Trigonal LaPt2CuSi2 from first principles

This crystal was built from LaPt2PdSi2 (P-3m1) by replacing Pd by Cu.

Method
We optimised the atoms and lattice with plane-wave r2SCAN in our DFT code, keeping the symmetry. For comparison we relaxed it with PBEsol (our DFT code).

Computing times, on virtual CPUs of a shared Intel Xeon server
Method | k-points | One run
r2SCAN (our DFT code) | 11×11×6 | 99 s on 1 CPU
PBEsol (our DFT code) | 11×11×6 | 77 s on 1 CPU
OFR2 (VASP) | 11×11×6 | not given
r2SCAN+SOC (our DFT code) | 11×11×6 | 3.5 min on 1 CPU
HSE06 (our DFT code) | 9×9×5 | 75 s on 6 CPUs
HISS (our DFT code) | 9×9×5 | 73 s on 6 CPUs
One run is the wall time to compute the 6-atom cell from scratch, at fixed geometry with those k-points, plus any analysis of its bands, orbitals and charges, which differs between methods.

The plasma energy is the unscreened one, from the bands' slopes on the Fermi surface, which was sampled on a fine grid of its own, and not on the k-mesh. It is not the plasmon's energy, which is shifted by transitions between bands. Among metals that have been measured, Drude fits to optical data mostly come within 10% of such values for simple and noble metals. They are up to about 40% lower for transition metals and their compounds, and lower still for strongly correlated ones. The mean over directions is a root mean square, and can be far from the value in any one direction: here the values in the basal plane and along c differ by a factor of up to 1.9. Spin-orbit coupling can matter with Pt: in tests on metals with 5d elements, it lowered the plasma energy by 5% typically and 17% at most. The product ρλ of resistivity and mean free path follows from the Fermi surface alone, which was sampled on a fine grid of its own, and not on the k-mesh. It assumes one mean free path λ for all electrons, and gives neither ρ nor λ by itself. The smaller it is, the less resistivity a thin film's or wire's surfaces add. As a guide to real films it is rough: among metals that have been measured, fits to resistivity against thickness match it for some, and are larger for most, at times tenfold. The mean over directions is a harmonic one, and can be far from the value in any one direction: here the values in the basal plane and along c differ by a factor of up to 2.2. Spin-orbit coupling can matter with Pt: in tests on W and Pt, it raised ρλ by 10 to 25%.

Structure
The crystal is trigonal (P-3m1). Its primitive cell in fractional coordinates:
a, b, c = 4.185, 4.185, 7.037 Å; α, β, γ = 90°, 90°, 120°
Si 0.3333 0.6667 0.6953
Si 0.6667 0.3333 0.3047
Cu 0 0 0.5
La 0 0 0
Pt 0.3333 0.6667 0.3305
Pt 0.6667 0.3333 0.6695

Properties
Property | r2SCAN | PBEsol
Formation energy (eV/atom) | −0.892 | −0.863
Volume per atom (Å³) | 17.79 | 17.37
Drude plasma energy (mean over directions), in eV | 5.55 | 5.34
Resistivity times mean free path, ρλ (mean over directions), in 10⁻¹⁶ Ω m² | 11.2 | 11.1

It has no band gap in r2SCAN. It has none in HSE06 or HISS either.

Stability
At 0 K, PBEsol finds an imaginary vibration in a supercell of 192 atoms, which may only come from too few k-points.